Relaxed structures: Ag6CdBi17S30

A second Cd atom was put on Bi sites at different distances from the first, in Cd-doped AgBi3S5. All runs used one cell of 54 atoms, in which the atoms and the lattice relaxed.

Ag6CdBi17S30 (Cm), relaxed in r2SCAN:
{"group": "Cm", "cell": {"a": 13.455, "b": 12.063, "c": 16.53, "beta": 94.88}, "sites": [["Ag", "2a", 0.0008, 0.5, 0.5034], ["Ag", "2a", 0.4991, 0.5, 0.9955], ["Ag", "4b", 0.0004, 0.167, 0.5031], ["Ag", "4b", 0.4997, 0.167, 0.9991], ["Bi", "2a", 0.0299, 0, 0.2816], ["Bi", "2a", 0.2222, 0.5, 0.8906], ["Bi", "2a", 0.2314, 0, 0.6122], ["Bi", "2a", 0.2679, 0.5, 0.3948], ["Bi", "2a", 0.2799, 0, 0.1057], ["Bi", "4b", 0.0303, 0.3341, 0.2829], ["Bi", "4b", 0.2164, 0.1631, 0.889], ["Bi", "4b", 0.2352, 0.3342, 0.6133], ["Bi", "4b", 0.2655, 0.1668, 0.3922], ["Bi", "4b", 0.2811, 0.3334, 0.1048], ["Bi", "4b", 0.4696, 0.1715, 0.7182], ["Cd", "2a", 0.4725, 0.5, 0.7173], ["S", "2a", 0.075, 0, 0.8611], ["S", "2a", 0.089, 0.5, 0.645], ["S", "2a", 0.1447, 0, 0.4409], ["S", "2a", 0.1518, 0.5, 0.0325], ["S", "2a", 0.161, 0.5, 0.2445], ["S", "2a", 0.3381, 0, 0.7571], ["S", "2a", 0.3481, 0, 0.9639], ["S", "2a", 0.3544, 0.5, 0.5622], ["S", "2a", 0.4151, 0, 0.3596], ["S", "2a", 0.4277, 0.5, 0.1323], ["S", "4b", 0.0741, 0.3331, 0.8638], ["S", "4b", 0.0831, 0.1628, 0.6461], ["S", "4b", 0.1454, 0.3328, 0.4415], ["S", "4b", 0.1511, 0.1672, 0.0328], ["S", "4b", 0.1584, 0.1664, 0.2423], ["S", "4b", 0.3442, 0.337, 0.7557], ["S", "4b", 0.3498, 0.3341, 0.9634], ["S", "4b", 0.3516, 0.1649, 0.5574], ["S", "4b", 0.4145, 0.3331, 0.3599], ["S", "4b", 0.4251, 0.1656, 0.1345]]}

Ag6CdBi17S30 (Cm), relaxed in PBEsol:
{"group": "Cm", "cell": {"a": 13.247, "b": 11.921, "c": 16.265, "beta": 94.16}, "sites": [["Ag", "2a", 0.0005, 0.5, 0.5031], ["Ag", "2a", 0.4988, 0.5, 0.9945], ["Ag", "4b", 0.4993, 0.334, 0.5028], ["Ag", "4b", 0.5, 0.1662, 0.9992], ["Bi", "2a", 0.0298, 0, 0.2797], ["Bi", "2a", 0.2277, 0.5, 0.8881], ["Bi", "2a", 0.2309, 0, 0.6114], ["Bi", "2a", 0.2679, 0.5, 0.3959], ["Bi", "2a", 0.2745, 0, 0.1077], ["Bi", "4b", 0.0309, 0.3342, 0.2812], ["Bi", "4b", 0.2215, 0.1639, 0.8871], ["Bi", "4b", 0.2346, 0.3333, 0.613], ["Bi", "4b", 0.2652, 0.1669, 0.3919], ["Bi", "4b", 0.2765, 0.3334, 0.1072], ["Bi", "4b", 0.4691, 0.1706, 0.7195], ["Cd", "2a", 0.4708, 0.5, 0.7198], ["S", "2a", 0.0762, 0, 0.8607], ["S", "2a", 0.086, 0.5, 0.6437], ["S", "2a", 0.1417, 0, 0.4428], ["S", "2a", 0.1496, 0.5, 0.0323], ["S", "2a", 0.1658, 0.5, 0.2419], ["S", "2a", 0.3354, 0, 0.7604], ["S", "2a", 0.351, 0, 0.9644], ["S", "2a", 0.3584, 0.5, 0.5621], ["S", "2a", 0.4164, 0, 0.3607], ["S", "2a", 0.4269, 0.5, 0.1313], ["S", "4b", 0.0761, 0.3344, 0.8644], ["S", "4b", 0.0813, 0.1625, 0.6446], ["S", "4b", 0.1424, 0.3329, 0.4438], ["S", "4b", 0.1479, 0.1674, 0.0325], ["S", "4b", 0.1617, 0.1665, 0.2386], ["S", "4b", 0.3411, 0.3375, 0.7592], ["S", "4b", 0.3531, 0.3331, 0.9641], ["S", "4b", 0.3548, 0.1652, 0.556], ["S", "4b", 0.4161, 0.333, 0.3604], ["S", "4b", 0.4241, 0.1651, 0.1343]]}

Ag3CdBi8S15 (P1), close pair, relaxed in r2SCAN:
54
Lattice="-6.6526 -6.0494 0.0132 -6.6112 6.0039 0.027 1.235 -0.0149 -16.4779" pbc="T T T"
Ag -5.414 -6.047 -16.379
Ag -5.394 -2.044 -16.417
Ag -5.382 1.972 -16.369
S -3.474 -4.039 -15.843
S -3.468 -0.004 -15.847
S -3.476 4.023 -15.834
Bi -1.746 -2.065 -14.578
Bi -8.446 -0.029 -14.582
Bi -1.805 1.923 -14.593
S -6.543 -2.064 -14.2
S 0.071 -0.021 -14.182
S -6.543 1.951 -14.153
S -3.567 -4.069 -12.448
S -3.555 -0.005 -12.443
S -3.633 3.996 -12.41
Bi -5.289 -2.043 -11.816
Cd -11.957 -0.084 -11.799
Cd -5.309 2.016 -11.815
S -6.93 -4.168 -10.692
S -6.919 0.092 -10.676
S -6.963 3.987 -10.662
Bi -9.012 -2.05 -10.136
Bi -2.277 -0.027 -10.12
Bi -8.898 1.974 -10.095
S -4.014 -2.012 -9.153
S -10.627 -0.073 -9.216
S -3.993 2.043 -9.234
Ag -6.031 -4.039 -8.336
Ag -6.013 -0.044 -8.323
Ag -5.998 3.98 -8.318
S -1.341 -0.045 -7.257
S -7.97 -2.065 -7.237
S -7.963 1.96 -7.235
Bi -3.065 -2.028 -6.486
Bi -9.717 -0.046 -6.519
Bi -3.075 1.998 -6.533
S -5.089 -4.061 -5.946
S -5.071 -0.031 -5.933
S -5.051 3.984 -5.917
Bi -6.75 -2.035 -4.661
Bi -0.093 0.007 -4.657
Bi -6.718 1.972 -4.631
S -8.516 -4.048 -3.992
S -8.5 -0.035 -3.989
S -8.462 3.985 -3.948
S -5.49 -2.012 -2.165
S -12.154 -0.026 -2.125
S -5.505 1.981 -2.14
Bi -10.25 -2.015 -1.672
Bi -3.597 0.003 -1.708
Bi -10.215 1.998 -1.677
S -8.601 -4.054 -0.479
S -8.59 -0.053 -0.484
S -8.56 3.958 -0.477

Ag3CdBi8S15 (P1), close pair, relaxed in PBEsol:
54
Lattice="-6.5312 -5.9617 -0.0158 -6.5246 5.9543 -0.0137 1.1298 -0.0021 -16.2234" pbc="T T T"
Ag -5.398 -1.991 -16.201
Ag -5.399 -5.948 -16.143
Ag -5.394 1.967 -16.142
S -3.534 -3.97 -15.63
S -3.533 -0.006 -15.631
S -3.552 3.972 -15.627
Bi -8.467 0.022 -14.362
Bi -1.856 -1.994 -14.336
Bi -1.938 1.947 -14.346
S -6.543 -1.994 -14.029
S -0.017 0.011 -13.955
S -6.543 1.963 -13.969
S -3.535 0.049 -12.328
S -10.061 1.925 -12.343
S -3.581 3.969 -12.31
Bi -5.266 -1.991 -11.688
Cd -11.808 -0.056 -11.715
Cd -5.278 2.03 -11.7
S -6.85 -4.053 -10.537
S -6.848 0.071 -10.535
S -6.851 3.967 -10.531
Bi -8.884 -1.992 -10.018
Bi -2.299 -0.008 -9.971
Bi -8.825 1.985 -9.985
S -10.565 -0.017 -9.137
S -4.036 1.998 -9.122
S -4.013 -1.987 -9.025
Ag -5.956 -3.978 -8.227
Ag -5.954 -0.004 -8.225
Ag -5.938 3.966 -8.224
S -7.846 -1.994 -7.212
S -1.316 -0.011 -7.192
S -7.843 1.983 -7.206
Bi -9.589 -0.01 -6.477
Bi -3.06 1.987 -6.461
Bi -3.031 -1.989 -6.39
S -5.051 -3.973 -5.882
S -5.048 -0.008 -5.88
S -5.043 3.968 -5.871
Bi -6.667 -1.99 -4.588
Bi -0.116 0.012 -4.553
Bi -6.642 1.97 -4.567
S -8.454 -0.003 -3.926
S -1.925 1.984 -3.91
S -8.406 3.967 -3.873
S -5.402 -1.988 -2.164
S -11.96 0.003 -2.144
S -5.429 1.973 -2.129
Bi -10.026 -1.989 -1.736
Bi -3.478 -0.001 -1.729
Bi -10.005 1.983 -1.742
S -8.424 -3.976 -0.512
S -8.422 -0.012 -0.513
S -8.403 3.962 -0.514

Ag3CdBi8S15 (P1), middle pair, relaxed in r2SCAN:
54
Lattice="-6.6958 -6.0751 0.0297 -6.5996 5.9688 0.0535 1.2891 -0.0224 -16.5881" pbc="T T T"
Ag -5.376 -2.049 -16.504
Ag -5.322 1.946 -16.481
Ag -5.432 -6.065 -16.438
S -3.468 4.074 -15.951
S -3.361 -3.919 -15.895
S -3.356 -0.076 -15.936
Cd -1.629 -2.026 -14.982
Bi -8.429 -0.029 -14.677
Bi -1.731 1.814 -14.683
S -6.555 -2.118 -14.293
S 0.056 -0.104 -14.252
S -6.536 1.96 -14.255
S -3.639 -4.181 -12.503
S -3.502 -0.064 -12.537
S -3.547 3.96 -12.483
Bi -5.324 -2.158 -11.917
Bi -5.306 1.96 -11.897
Cd -12.018 -0.158 -11.829
S -6.987 -4.108 -10.696
S -7.027 -0.091 -10.674
S -6.893 4.023 -10.622
Bi -9.009 -2.126 -10.105
Bi -2.295 -0.065 -10.133
Bi -8.98 1.867 -10.105
S -4.016 -2.008 -9.257
S -10.668 -0.062 -9.223
S -3.989 1.97 -9.178
Ag -6.04 -4.09 -8.33
Ag -6.014 -0.087 -8.325
Ag -5.97 3.928 -8.275
S -7.981 -2.144 -7.259
S -1.305 -0.075 -7.319
S -7.95 1.869 -7.285
Bi -3.042 -2.051 -6.541
Bi -9.694 -0.084 -6.498
Bi -3.01 1.97 -6.5
S -5.067 -4.091 -5.943
S -5.038 -0.091 -5.93
S -4.993 3.924 -5.909
Bi -0.053 0.006 -4.665
Bi -6.706 -2.053 -4.636
Bi -6.675 1.94 -4.629
S -8.487 -4.092 -3.967
S -8.487 -0.074 -3.996
S -8.456 3.944 -4.049
S -5.516 -1.996 -2.15
S -5.492 1.992 -2.164
S -12.229 -0.072 -2.081
Bi -10.37 -1.995 -1.671
Bi -3.537 -0.022 -1.696
Bi -10.162 2.049 -1.614
S -8.461 3.909 -0.713
S -8.603 -4.136 -0.427
S -8.607 -0.08 -0.446

Ag3CdBi8S15 (P1), middle pair, relaxed in PBEsol:
54
Lattice="-6.5986 -6.0042 -0.0079 -6.4987 5.8935 0.0085 1.1683 -0.0111 -16.3269" pbc="T T T"
Ag -5.397 -2.031 -16.285
Ag -5.339 1.915 -16.268
Ag -5.449 -5.989 -16.215
S -3.453 -3.856 -15.674
S -3.452 -0.062 -15.728
S -3.53 4.021 -15.728
Cd -1.751 -1.989 -14.749
Bi -8.468 -0.036 -14.46
Bi -1.872 1.83 -14.444
S -6.573 -2.082 -14.119
S -6.549 1.942 -14.096
S -0.058 -0.097 -14.048
S -3.478 -0.071 -12.427
S -10.123 1.749 -12.371
S -3.526 3.927 -12.373
Bi -5.299 -2.112 -11.782
Cd -11.896 -0.151 -11.775
Bi -5.291 1.934 -11.769
S -6.925 -4.064 -10.552
S -6.945 -0.09 -10.532
S -6.825 3.966 -10.489
Bi -8.934 -2.09 -9.995
Bi -2.319 -0.041 -9.984
Bi -8.899 1.875 -10
S -4.054 -1.979 -9.112
S -10.614 -0.055 -9.133
S -4.023 1.95 -9.05
Ag -5.991 -4.045 -8.238
Ag -5.973 -0.079 -8.229
Ag -5.924 3.893 -8.184
S -7.837 1.858 -7.253
S -7.875 -2.109 -7.236
S -1.301 -0.059 -7.24
Bi -9.595 -0.09 -6.471
Bi -3.033 -2.026 -6.446
Bi -3.004 1.944 -6.41
S -5.064 -4.02 -5.895
S -5.029 -0.067 -5.888
S -4.987 3.904 -5.863
Bi -6.652 -2.026 -4.58
Bi -0.083 0.013 -4.563
Bi -6.621 1.915 -4.573
S -1.908 -1.981 -3.978
S -8.449 -4.019 -3.895
S -8.451 -0.055 -3.933
S -5.431 -1.985 -2.154
S -5.394 1.931 -2.158
S -12.027 -0.067 -2.114
Bi -10.125 -1.998 -1.731
Bi -3.438 -0.033 -1.733
Bi -9.976 1.98 -1.693
S -8.267 3.834 -0.726
S -8.453 -4.08 -0.476
S -8.452 -0.101 -0.49

Ag3CdBi8S15 (Cm), far pair, relaxed in r2SCAN:
{"group": "Cm", "cell": {"a": 13.294, "b": 12.055, "c": 16.492, "beta": 94.37}, "sites": [["Ag", "2a", 0.004, 0.5, 0.502], ["Ag", "2a", 0.4981, 0.5, 0.9963], ["Ag", "4b", 0.0026, 0.1677, 0.5023], ["Ag", "4b", 0.4979, 0.1657, 0.9993], ["Bi", "2a", 0.0271, 0, 0.2857], ["Bi", "2a", 0.222, 0.5, 0.8911], ["Bi", "2a", 0.2323, 0, 0.6108], ["Bi", "2a", 0.2798, 0, 0.1078], ["Bi", "4b", 0.0356, 0.3369, 0.2866], ["Bi", "4b", 0.2155, 0.1632, 0.8888], ["Bi", "4b", 0.2365, 0.3364, 0.6089], ["Bi", "4b", 0.2654, 0.171, 0.391], ["Bi", "4b", 0.2799, 0.3327, 0.1072], ["Bi", "4b", 0.4681, 0.1726, 0.7171], ["Cd", "2a", 0.2711, 0.5, 0.3944], ["Cd", "2a", 0.4713, 0.5, 0.7142], ["S", "2a", 0.0734, 0, 0.8608], ["S", "2a", 0.0902, 0.5, 0.6446], ["S", "2a", 0.1435, 0, 0.4415], ["S", "2a", 0.1492, 0.5, 0.0333], ["S", "2a", 0.1654, 0.5, 0.249], ["S", "2a", 0.3365, 0, 0.7572], ["S", "2a", 0.3487, 0, 0.9645], ["S", "2a", 0.356, 0.5, 0.5558], ["S", "2a", 0.4165, 0, 0.3593], ["S", "2a", 0.4261, 0.5, 0.1331], ["S", "4b", 0.0731, 0.3329, 0.8645], ["S", "4b", 0.0851, 0.1626, 0.6469], ["S", "4b", 0.1442, 0.3322, 0.4405], ["S", "4b", 0.1484, 0.1668, 0.0328], ["S", "4b", 0.1604, 0.1664, 0.2422], ["S", "4b", 0.3416, 0.3385, 0.7542], ["S", "4b", 0.3502, 0.3342, 0.9645], ["S", "4b", 0.3559, 0.1652, 0.557], ["S", "4b", 0.4094, 0.3394, 0.3609], ["S", "4b", 0.4247, 0.1658, 0.1346]]}

Ag3CdBi8S15 (Cm), far pair, relaxed in PBEsol:
{"group": "Cm", "cell": {"a": 13.084, "b": 11.91, "c": 16.232, "beta": 93.64}, "sites": [["Ag", "2a", 0.0039, 0.5, 0.5014], ["Ag", "2a", 0.4978, 0.5, 0.9954], ["Ag", "4b", 0.0025, 0.1676, 0.5027], ["Ag", "4b", 0.4984, 0.1655, 0.9997], ["Bi", "2a", 0.0271, 0, 0.2834], ["Bi", "2a", 0.2279, 0.5, 0.8882], ["Bi", "2a", 0.2323, 0, 0.6103], ["Bi", "2a", 0.2744, 0, 0.1098], ["Bi", "4b", 0.0346, 0.3357, 0.2848], ["Bi", "4b", 0.2209, 0.1637, 0.8867], ["Bi", "4b", 0.2367, 0.3358, 0.6081], ["Bi", "4b", 0.2647, 0.1704, 0.3913], ["Bi", "4b", 0.2744, 0.3331, 0.1097], ["Bi", "4b", 0.4681, 0.1716, 0.7187], ["Cd", "2a", 0.269, 0.5, 0.3941], ["Cd", "2a", 0.4699, 0.5, 0.7163], ["S", "2a", 0.0746, 0, 0.8605], ["S", "2a", 0.0873, 0.5, 0.6437], ["S", "2a", 0.14, 0, 0.4437], ["S", "2a", 0.1466, 0.5, 0.0329], ["S", "2a", 0.1707, 0.5, 0.2468], ["S", "2a", 0.3337, 0, 0.7609], ["S", "2a", 0.352, 0, 0.9649], ["S", "2a", 0.3606, 0.5, 0.5539], ["S", "2a", 0.4164, 0, 0.3598], ["S", "2a", 0.4246, 0.5, 0.132], ["S", "4b", 0.0753, 0.3343, 0.865], ["S", "4b", 0.0841, 0.163, 0.646], ["S", "4b", 0.1414, 0.3335, 0.4427], ["S", "4b", 0.1453, 0.1667, 0.0324], ["S", "4b", 0.163, 0.166, 0.2383], ["S", "4b", 0.3388, 0.3397, 0.7577], ["S", "4b", 0.3534, 0.3329, 0.9652], ["S", "4b", 0.3591, 0.1652, 0.5551], ["S", "4b", 0.4114, 0.3382, 0.3619], ["S", "4b", 0.4235, 0.166, 0.135]]}

AgBi3S5 (Cm), relaxed in r2SCAN:
{"group": "Cm", "cell": {"a": 13.58, "b": 4.036, "c": 16.565, "beta": 95.27}, "sites": [["Ag", "2a", 0.5, 0.5, 0], ["Ag", "2a", 0.5, 0, 0.5], ["Bi", "2a", 0.0266, 0, 0.2822], ["Bi", "2a", 0.2196, 0.5, 0.8934], ["Bi", "2a", 0.2352, 0, 0.6096], ["Bi", "2a", 0.2648, 0.5, 0.3904], ["Bi", "2a", 0.2804, 0, 0.1067], ["Bi", "2a", 0.4734, 0.5, 0.7178], ["S", "2a", 0.0758, 0, 0.8632], ["S", "2a", 0.0873, 0.5, 0.6416], ["S", "2a", 0.1483, 0, 0.4424], ["S", "2a", 0.1518, 0.5, 0.0345], ["S", "2a", 0.1554, 0.5, 0.2434], ["S", "2a", 0.3446, 0, 0.7566], ["S", "2a", 0.3482, 0, 0.9656], ["S", "2a", 0.3517, 0.5, 0.5577], ["S", "2a", 0.4127, 0, 0.3584], ["S", "2a", 0.4242, 0.5, 0.1368]]}

AgBi3S5 (Cm), relaxed in PBEsol:
{"group": "Cm", "cell": {"a": 13.357, "b": 3.991, "c": 16.291, "beta": 94.37}, "sites": [["Ag", "2a", 0, 0.5, 0.5], ["Ag", "2a", 0.5, 0.5, 0], ["Bi", "2a", 0.0285, 0, 0.2808], ["Bi", "2a", 0.2243, 0.5, 0.8912], ["Bi", "2a", 0.2341, 0, 0.6097], ["Bi", "2a", 0.266, 0.5, 0.3903], ["Bi", "2a", 0.2756, 0, 0.1088], ["Bi", "2a", 0.4716, 0.5, 0.7192], ["S", "2a", 0.0768, 0, 0.8641], ["S", "2a", 0.0846, 0.5, 0.6407], ["S", "2a", 0.1457, 0, 0.4434], ["S", "2a", 0.1485, 0.5, 0.0341], ["S", "2a", 0.1604, 0.5, 0.2399], ["S", "2a", 0.3396, 0, 0.7601], ["S", "2a", 0.3514, 0, 0.9658], ["S", "2a", 0.3543, 0.5, 0.5566], ["S", "2a", 0.4155, 0, 0.3594], ["S", "2a", 0.4231, 0.5, 0.1359]]}
